Relaxed structures: La2ScAlO6

In La2ScAlO6, every La atom was replaced by Y, In or Bi. Each began in the structure of La2ScAlO6, and the atoms and the lattice relaxed within its symmetry.

Y2ScAlO6 (P4/mmm), unstable to distortion according to a learned potential, relaxed in PBEsol (Quantum ESPRESSO):
{"group": "P4/mmm", "cell": {"a": 3.847, "c": 7.577}, "sites": [["Al", "1a", 0, 0, 0], ["O", "2e", 0, 0.5, 0.5], ["O", "2f", 0, 0.5, 0], ["O", "2g", 0, 0, 0.235], ["Sc", "1b", 0, 0, 0.5], ["Y", "2h", 0.5, 0.5, 0.2402]]}

In2ScAlO6 (P4/mmm), held on the lattice of La2ScAlO6, relaxed in PBEsol (Quantum ESPRESSO):
{"group": "P4/mmm", "cell": {"a": 3.92, "c": 7.717}, "sites": [["Al", "1a", 0, 0, 0], ["In", "2h", 0.5, 0.5, 0.2313], ["O", "2e", 0, 0.5, 0.5], ["O", "2f", 0, 0.5, 0], ["O", "2g", 0, 0, 0.2333], ["Sc", "1b", 0, 0, 0.5]]}
